Relaxed structures: MnFePt4Ga2

In MnFePt4Ga2, one Fe atom in 4 was replaced by Al or Os. All runs used one cell of 32 atoms, in which the atoms and the lattice relaxed.

MnFePt4Ga2 (P4/mmm), spin-polarized, relaxed in r2SCAN:
{"group": "P4/mmm", "cell": {"a": 3.962, "c": 7.358}, "sites": [["Fe", "1d", 0.5, 0.5, 0.5], ["Ga", "1b", 0, 0, 0.5], ["Ga", "1c", 0.5, 0.5, 0], ["Mn", "1a", 0, 0, 0], ["Pt", "4i", 0, 0.5, 0.2512]]}

Al substituting for Fe in MnFePt4Ga2 (P4/mmm), 1 in 4, spin-polarized, relaxed in r2SCAN:
{"group": "I4/mmm", "cell": {"a": 7.959, "c": 14.654}, "sites": [["Al", "2b", 0, 0, 0.5], ["Fe", "2a", 0, 0, 0], ["Fe", "4c", 0, 0.5, 0], ["Ga", "4d", 0, 0.5, 0.25], ["Ga", "4e", 0, 0, 0.2505], ["Ga", "8h", 0.2409, 0.2409, 0], ["Mn", "8f", 0.25, 0.25, 0.25], ["Pt", "16n", 0, 0.2483, 0.3807], ["Pt", "16n", 0, 0.2518, 0.1259]]}

Al substituting for Fe in MnFePt4Ga2 (P4/mmm), 1 in 4, spin-polarized, relaxed in PBEsol:
{"group": "I4/mmm", "cell": {"a": 7.869, "c": 14.626}, "sites": [["Al", "2b", 0, 0, 0.5], ["Fe", "2a", 0, 0, 0], ["Fe", "4c", 0, 0.5, 0], ["Ga", "4d", 0, 0.5, 0.25], ["Ga", "4e", 0, 0, 0.2516], ["Ga", "8h", 0.2398, 0.2398, 0], ["Mn", "8f", 0.25, 0.25, 0.25], ["Pt", "16n", 0, 0.2491, 0.3793], ["Pt", "16n", 0, 0.2511, 0.1274]]}

Os substituting for Fe in MnFePt4Ga2 (P4/mmm), 1 in 4, spin-polarized, relaxed in PBEsol:
{"group": "I4/mmm", "cell": {"a": 7.854, "c": 14.733}, "sites": [["Fe", "2a", 0, 0, 0], ["Fe", "4c", 0, 0.5, 0], ["Ga", "4d", 0, 0.5, 0.25], ["Ga", "4e", 0, 0, 0.2455], ["Ga", "8h", 0.2429, 0.2429, 0.5], ["Mn", "8f", 0.25, 0.25, 0.25], ["Os", "2b", 0, 0, 0.5], ["Pt", "16n", 0, 0.2498, 0.121], ["Pt", "16n", 0, 0.2505, 0.3704]]}
